Relaxed structures: HfSeTe

One point defect at a time was put into a sheet of HfSeTe: Te-on-Se antisite; Te vacancy. The perfect cell has 48 atoms. Its lattice was held, and the atoms relaxed.

A neutral Te-on-Se antisite in a sheet of HfSeTe, 48-atom cell, relaxed in PBEsol:
48
Lattice="15.1906 0 0 -7.5953 13.1554 0 0 0 16.3805" pbc="T T F"
Te 0 0 6.209
Se -1.908 3.318 6.522
Se 1.908 3.318 6.522
Se 5.701 3.292 6.54
Se 9.489 3.292 6.54
Se -3.794 6.58 6.534
Se 0 6.587 6.535
Se 3.794 6.58 6.534
Se 7.595 6.572 6.54
Se -5.676 9.844 6.522
Se 5.676 9.844 6.522
Se -1.891 9.862 6.535
Se 1.891 9.862 6.535
Se -3.768 13.149 6.522
Se 3.768 13.149 6.522
Se 0 13.151 6.534
Hf 1.936 1.118 7.988
Hf 5.704 1.097 8.017
Hf 9.486 1.097 8.017
Hf 13.255 1.118 7.988
Hf 0 4.389 8.005
Hf 3.802 4.392 8.017
Hf 7.595 4.385 8.024
Hf 11.388 4.392 8.017
Hf -1.899 7.674 8.02
Hf 1.899 7.674 8.02
Hf 5.693 7.667 8.017
Hf 9.497 7.667 8.017
Hf 7.595 10.92 7.988
Hf -3.794 10.961 8.005
Hf 0 10.963 8.02
Hf 3.794 10.961 8.005
Te 0 2.174 9.833
Te -5.713 12.069 9.833
Te 5.713 12.069 9.833
Te 3.801 2.194 9.872
Te 7.595 2.191 9.885
Te 11.39 2.194 9.872
Te -1.895 5.479 9.877
Te 1.895 5.479 9.877
Te 5.696 5.482 9.885
Te 9.495 5.482 9.885
Te -3.798 8.775 9.877
Te 0 8.77 9.882
Te 3.798 8.775 9.877
Te 7.595 8.767 9.872
Te -1.903 12.058 9.877
Te 1.903 12.058 9.877

A neutral Te vacancy in a sheet of HfSeTe, 48-atom cell, relaxed in PBEsol:
47
Lattice="15.1906 0 0 -7.5953 13.1554 0 0 0 16.3805" pbc="T T F"
Se 0 6.756 6.429
Se -3.643 13.066 6.429
Se 3.643 13.066 6.429
Se 5.708 3.266 6.532
Se 9.483 3.266 6.532
Se -3.783 6.599 6.532
Se 3.783 6.599 6.532
Se 7.595 6.578 6.51
Se -5.671 9.868 6.532
Se 5.671 9.868 6.532
Se 0 0.074 6.566
Se -1.835 3.252 6.566
Se 1.835 3.252 6.566
Se -1.874 9.881 6.561
Se 1.874 9.881 6.561
Se 0 13.127 6.561
Hf 2.149 0.952 7.802
Hf 13.042 0.952 7.802
Hf 0 4.674 7.802
Hf 3.809 4.392 7.978
Hf 7.595 4.398 8.011
Hf 11.381 4.392 7.978
Hf 5.707 7.668 8.011
Hf 9.483 7.668 8.011
Hf 7.595 10.949 7.978
Hf 5.768 1.096 8.075
Hf 9.422 1.096 8.075
Hf -1.934 7.737 8.075
Hf 1.934 7.737 8.075
Hf -3.761 10.901 8.075
Hf 3.761 10.901 8.075
Hf 0 10.963 8.12
Te 3.703 2.169 9.814
Te 11.488 2.169 9.814
Te -1.831 5.411 9.814
Te 1.831 5.411 9.814
Te -5.723 12.153 9.814
Te 5.723 12.153 9.814
Te 7.595 2.224 9.931
Te 5.676 5.47 9.862
Te 9.514 5.47 9.862
Te -3.825 8.755 9.931
Te 0 8.755 9.931
Te 3.825 8.755 9.931
Te 7.595 8.793 9.862
Te -1.912 12.067 9.931
Te 1.912 12.067 9.931
